Crystal record: HfZr2NbS8 (I4/mmm)

This crystal was derived from HfZr2TiO8 (I4/mmm; itself made from ZrO2 by substitution) by replacing Ti by Nb, then replacing O by S.

r2SCAN: meta-GGA DFT (VASP), gave the structure
PBEsol: plane-wave DFT (VASP), relaxed for itself
MACE-MPA-0: machine-learned potential, relaxed for itself

Computing times, on virtual CPUs of a shared Intel Xeon server
Method | k-points | One run
r2SCAN (VASP) | 7×7×7 | not given
r2SCAN (GPAW) | 7×7×7 | 13 min on 8 CPUs
PBEsol (VASP) | 7×7×7 | not given
mBEEF (VASP) | 7×7×7 | not given
MACE-MPA-0 | n/a | under 1 s on 1 CPU
PBEsol+DMFT (w2dynamics) | 6×6×6 | not given
One run is the wall time to compute the 12-atom cell from scratch, at fixed geometry with those k-points, plus any analysis of its bands, orbitals and charges, which differs between methods. DMFT's k-points and times are for primitive cells, which can have fewer atoms, and one run covers its bands and all the iterations of its loop.

A machine-learned potential finds that this structure, once disturbed, distorts and gains at least 242 meV per atom. The formation energy's elemental references include the S8 molecule. The density of states is a broadened average over interpolated bands, and can be 20% or more from the value at the Fermi level itself.

The crystal is tetragonal (I4/mmm). Its primitive cell in extended XYZ format, in Å:
12
Lattice="-3.0936 3.0936 6.1921 3.0936 -3.0936 6.1921 3.0936 3.0936 -6.1921" pbc="T T T"
S 1.562 1.562 1.518
S 1.562 1.562 -1.518
S 1.531 1.531 7.71
S 1.531 1.531 4.674
S -1.531 1.531 4.674
S 1.531 -1.531 7.71
S 1.531 -1.531 4.674
S -1.531 1.531 7.71
Nb 0 0 6.192
Zr 3.094 0 3.096
Zr 0 3.094 3.096
Hf 0 0 0

Property | r2SCAN | PBEsol | MACE-MPA-0
Formation energy (eV/atom) | −1.264 | −1.137 | −1.118
Volume per atom (Å³) | 19.75 | 19.13 | 19.89
Bulk modulus (GPa) | n/a | n/a | 104
Density of states within 0.4 eV of E_F (states/eV per atom) | 0.48 | 0.57 | n/a

It has no band gap in r2SCAN, and the states at the Fermi level are mainly Nb d. The hybrid HSE06 in the program VASP has no result, as it failed a test of convergence. Dynamical mean-field theory (PBEsol+DMFT in w2dynamics; U = 3.1 eV and J = 0.48 eV on Nb d; a static U of 3 eV on S p) describes the paramagnet at 600 K. Such results depend on U and J, and some true Mott insulators stay metals. The paramagnet is a metal whose quasiparticles are damped, so its mass enhancement is rough. It has a mass enhancement of 2.5 and unscreened d moments of up to 1.4 μB.

At 0 K, MACE-MPA-0 finds it unstable, with imaginary vibration at the zone centre (down to 87i cm⁻¹).